TiNi4Si5 (P4/mmm)

This crystal was built from TiNi4Al5 (P4/mmm) by replacing Al by Si.

We optimised the atoms and lattice with plane-wave PBEsol in VASP, keeping the symmetry. For comparison we relaxed it with the machine-learned potential PET-OMat-S.

Computing times, on virtual CPUs of a shared Intel Xeon server
Method | k-points | One run
PBEsol (VASP) | 11×11×2 | 2.4 min on 1 CPU
mBEEF (VASP) | 11×11×2 | 5.2 min on 2 CPUs
PET-OMat-S | n/a | under 1 s on 1 CPU
One run is the wall time to compute the 10-atom cell from scratch, at fixed geometry with those k-points, plus any analysis of its bands, orbitals and charges, which differs between methods.

A machine-learned potential finds that this structure, once disturbed, distorts and gains at least 46 meV per atom. The properties listed below are for a state with no moment on Ni. The density of states is a broadened average over interpolated bands, and can be 20% or more from the value at the Fermi level itself.

The crystal is tetragonal, P4/mmm (No. 123), with a = 2.661 Å, c = 16.370 Å. Its sites are Si 1d (1/2, 1/2, 1/2), 2h (1/2, 1/2, 0.1175), 2h (1/2, 1/2, 0.3092); Ti 1a (0, 0, 0); Ni 2g (0, 0, 0.2134), 2g (0, 0, 0.4042).

At 0 K, PET-OMat-S finds no imaginary vibration at the zone centre.

Method | Formation energy (eV/atom) | Volume per atom (Å³) | Bulk modulus (GPa) | Density of states at E_F (states/eV per atom)
PBEsol | −0.438 | 11.59 | n/a | 0.38
PET-OMat-S | −0.333 | 11.88 | 161 | n/a

It has no band gap in PBEsol, and the states at the Fermi level are mainly Ni d and Ti d.